Relaxed structures: Ga2Al3As5

One point defect at a time was put into Ga2Al3As5: As vacancy (site 1 of 5); Ga-on-As antisite (site 2 of 5); As vacancy (site 3 of 5). The perfect cell has 30 atoms. Its lattice was held, and the atoms relaxed.

Ga2Al3As5 (Cm), relaxed in r2SCAN:
{"group": "Cm", "cell": {"a": 13.307, "b": 4.014, "c": 9.827, "beta": 119.52}, "sites": [["Al", "2a", 0.1, 0.5, 0.3999], ["Al", "2a", 0.2006, 0, 0.8001], ["Al", "2a", 0.3001, 0.5, 0.2004], ["As", "2a", 0.0003, 0, 0.7501], ["As", "2a", 0.0999, 0.5, 0.1498], ["As", "2a", 0.1997, 0, 0.5496], ["As", "2a", 0.2998, 0.5, 0.9502], ["As", "2a", 0.3999, 0, 0.3501], ["Ga", "2a", 0.3999, 0, 0.6004], ["Ga", "2a", 0.4997, 0.5, 0.9995]]}

Ga2Al3As5 (Cm), relaxed in r2SCAN+rVV10:
{"group": "Cm", "cell": {"a": 13.269, "b": 4.003, "c": 9.8, "beta": 119.52}, "sites": [["Al", "2a", 0.1, 0.5, 0.3998], ["Al", "2a", 0.2007, 0, 0.8001], ["Al", "2a", 0.3001, 0.5, 0.2005], ["As", "2a", 0.0003, 0, 0.75], ["As", "2a", 0.0998, 0.5, 0.1496], ["As", "2a", 0.1998, 0, 0.5496], ["As", "2a", 0.2999, 0.5, 0.9502], ["As", "2a", 0.4, 0, 0.3503], ["Ga", "2a", 0.3999, 0, 0.6005], ["Ga", "2a", 0.4997, 0.5, 0.9993]]}

A neutral As vacancy (site 1 of 5) in Ga2Al3As5 (Cm), 30-atom cell, spin-polarized, relaxed in r2SCAN:
29
Lattice="6.6533 -6.021 -0.0013 6.6533 6.021 -0.0013 -4.8405 0 8.5527" pbc="T T T"
Ga 6.702 -2.007 0.008
As 9.156 -2.007 0.422
As 2.358 -0.007 0.423
As 9.011 2.014 0.422
Al 3.015 -2.007 1.687
Al 9.662 0.005 1.742
Al 3.009 2.002 1.743
As 5.465 -2.007 2.138
As 12.1 -0.013 2.064
As 5.447 2.02 2.065
Ga 6.075 -4.041 3.398
Ga 6.075 0.027 3.398
Ga 5.986 4.014 3.407
As 1.793 -2.007 3.835
As 8.479 -0.014 3.928
As 1.825 2.021 3.93
Al 2.44 -3.973 5.151
Al 2.44 -0.041 5.151
Al 2.306 4.014 5.339
As 4.901 -4 5.576
As 4.901 -0.014 5.576
As 4.764 4.014 5.603
Al 5.621 -2.007 6.861
Al -1.209 -0.01 6.869
Al 5.444 2.017 6.868
As 1.213 -3.992 7.268
As 1.213 -0.022 7.268
Ga 8.38 -0.142 8.348
Ga 1.727 2.149 8.349

A neutral As vacancy (site 1 of 5) in Ga2Al3As5 (Cm), 30-atom cell, spin-polarized, relaxed in PBEsol:
29
Lattice="6.6474 -6.0163 -0.0017 6.6474 6.0163 -0.0017 -4.8366 0 8.5443" pbc="T T T"
Ga 6.718 -2.005 0.006
As 9.176 -2.005 0.389
As 2.34 -0.006 0.419
As 8.988 2.012 0.417
Al 3.015 -2.005 1.682
Al 9.642 -0.004 1.742
Al 2.995 2.01 1.743
As 5.473 -2.005 2.133
As 12.084 -0.012 2.05
As 5.437 2.018 2.052
Ga 6.076 -4.043 3.396
Ga 6.076 0.032 3.396
Ga 5.953 4.011 3.405
As 1.773 -2.005 3.823
As 8.474 -0.024 3.938
As 1.827 2.029 3.94
Al 2.446 -3.964 5.141
Al 2.446 -0.047 5.141
Al 2.234 4.011 5.415
As 4.91 -3.98 5.572
As 4.91 -0.031 5.572
As 4.722 4.011 5.599
Al 5.749 -2.005 6.855
Al -1.218 -0.009 6.854
Al 5.43 2.014 6.853
As 1.209 -3.986 7.257
As 1.209 -0.025 7.257
Ga 8.361 -0.145 8.33
Ga 1.713 2.15 8.331

A neutral Ga-on-As antisite (site 2 of 5) in Ga2Al3As5 (Cm), 30-atom cell, relaxed in r2SCAN:
30
Lattice="6.6533 -6.021 -0.0013 6.6533 6.021 -0.0013 -4.8405 0 8.5527" pbc="T T T"
Ga 6.636 -6.008 0.018
Ga 6.636 -2.02 0.018
Ga 6.685 2.007 -0.002
As 9.057 -2.015 0.417
As 2.404 0.008 0.418
As 9.09 2.007 0.425
Al 3.003 -1.994 1.697
Al 9.657 -0.013 1.696
Al 3.069 2.007 1.699
As 5.406 -2.007 2.133
As 12.059 0 2.131
As 5.472 2.007 2.13
Ga 6.078 -4.014 3.432
Ga 6.046 -0.015 3.407
Ga 6.046 4.029 3.407
As 1.806 -2.004 3.84
As 8.46 -0.003 3.839
Ga 1.77 2.007 3.838
Al 2.393 -4.014 5.142
Al 2.463 -0.026 5.151
Al 2.463 4.04 5.151
As 4.796 -4.014 5.554
As 4.867 -0.012 5.567
As 4.867 4.026 5.567
Al 5.451 -2.033 6.835
Al -1.202 0.026 6.836
Al 5.437 2.007 6.837
As 1.189 -4.014 7.274
As 1.216 0.008 7.275
As 1.216 4.006 7.275

A neutral Ga-on-As antisite (site 2 of 5) in Ga2Al3As5 (Cm), 30-atom cell, relaxed in PBEsol:
30
Lattice="6.6474 -6.0163 -0.0017 6.6474 6.0163 -0.0017 -4.8366 0 8.5443" pbc="T T T"
Ga 6.63 -6.003 0.018
Ga 6.63 -2.019 0.018
As 9.047 -2.016 0.415
As 2.399 0.01 0.417
As 9.084 2.005 0.425
Al 3.003 -1.991 1.695
Al 9.65 -0.015 1.694
Al 3.067 2.005 1.703
As 5.406 -2.008 2.134
As 12.054 0.003 2.132
As 5.471 2.005 2.124
Ga 6.071 -4.011 3.434
Ga 6.04 -0.014 3.401
Ga 6.04 4.025 3.401
As 1.802 -2.002 3.836
As 8.449 -0.003 3.835
Ga 1.771 2.005 3.832
Al 2.386 -4.011 5.138
Al 2.456 -0.022 5.142
Al 2.456 4.033 5.142
As 4.791 -4.011 5.546
As 4.862 -0.012 5.556
As 4.862 4.023 5.556
Al 5.447 -2.031 6.829
Al -1.2 0.026 6.83
Al 5.429 2.005 6.828
As 1.186 -4.011 7.271
As 1.217 0.007 7.271
As 1.217 4.004 7.271
Ga 1.846 2.005 8.541

A neutral As vacancy (site 3 of 5) in Ga2Al3As5 (Cm), 30-atom cell, spin-polarized, relaxed in r2SCAN:
29
Lattice="6.6533 -6.021 -0.0013 6.6533 6.021 -0.0013 -4.8405 0 8.5527" pbc="T T T"
Ga 6.652 -2.015 0.01
Ga 6.652 2.015 0.01
As 9.083 -2.087 0.438
As 9.083 2.087 0.438
Al 3.051 -1.832 1.671
Al 9.728 0 1.676
Al 3.051 1.832 1.671
As -1.113 0 2.003
As 5.447 -2.016 2.167
As 5.447 2.016 2.167
Ga 6.026 -4.084 3.43
Ga 6.061 0 3.435
Ga 6.026 4.084 3.43
As 1.806 -1.957 3.806
As 8.499 0 3.825
As 1.806 1.957 3.806
Al 2.414 -3.984 5.092
Al 2.414 3.984 5.092
Al 2.344 0 5.188
As 4.815 -4.05 5.612
As 4.798 0 5.58
As 4.815 4.05 5.612
Al 5.436 -2.01 6.843
Al 5.436 2.01 6.843
Al -1.457 0 7.096
As 1.212 -3.996 7.234
As 1.212 3.996 7.234
As 1.077 0 7.346
Ga -4.507 0 8.386

A neutral As vacancy (site 3 of 5) in Ga2Al3As5 (Cm), 30-atom cell, spin-polarized, relaxed in PBEsol (doubtful):
29
Lattice="6.6474 -6.0163 -0.0017 6.6474 6.0163 -0.0017 -4.8366 0 8.5443" pbc="T T T"
Ga 6.644 -1.999 0.017
Ga 6.644 1.999 0.017
As 9.076 -2.102 0.45
As 9.076 2.102 0.45
Al 3.028 -1.778 1.665
Al 9.746 0 1.662
Al 3.028 1.778 1.665
As -1.062 0 1.948
As 5.429 -2.013 2.167
As 5.429 2.013 2.167
Ga 6.014 -4.093 3.417
Ga 6.057 0 3.434
Ga 6.014 4.093 3.417
As 1.796 -1.949 3.803
As 8.505 0 3.816
As 1.796 1.949 3.803
Al 2.423 -3.972 5.08
Al 2.423 3.972 5.08
Al 2.311 0 5.209
As 4.824 -4.048 5.602
As 4.782 0 5.58
As 4.824 4.048 5.602
Al 5.437 -2.004 6.846
Al 5.437 2.004 6.846
Al -1.566 0 7.126
As 1.236 -3.99 7.232
As 1.236 3.99 7.232
As 1.011 0 7.358
Ga -4.395 0 8.324

A neutral As vacancy (site 3 of 5) in Ga2Al3As5 (Cm), 30-atom cell, spin-polarized, relaxed in r2SCAN+rVV10:
29
Lattice="6.6346 -6.004 -0.0013 6.6346 6.004 -0.0013 -4.8268 0 8.5285" pbc="T T T"
Ga 6.635 -2.007 0.015
Ga 6.635 2.007 0.015
As 9.059 -2.093 0.442
As 9.059 2.093 0.442
Al 3.038 -1.796 1.665
Al 9.709 0 1.665
Al 3.038 1.796 1.665
As -1.093 0 1.979
As 5.43 -2.01 2.164
As 5.43 2.01 2.164
Ga 6.007 -4.076 3.416
Ga 6.047 0 3.426
Ga 6.007 4.076 3.416
As 1.798 -1.949 3.795
As 8.481 0 3.812
As 1.798 1.949 3.795
Al 2.41 -3.969 5.074
Al 2.41 3.969 5.074
Al 2.326 0 5.184
As 4.806 -4.039 5.593
As 4.78 0 5.565
As 4.806 4.039 5.593
Al 5.421 -2.003 6.826
Al 5.421 2.003 6.826
Al -1.486 0 7.086
As 1.214 -3.985 7.215
As 1.214 3.985 7.215
As 1.055 0 7.335
Ga -4.467 0 8.345
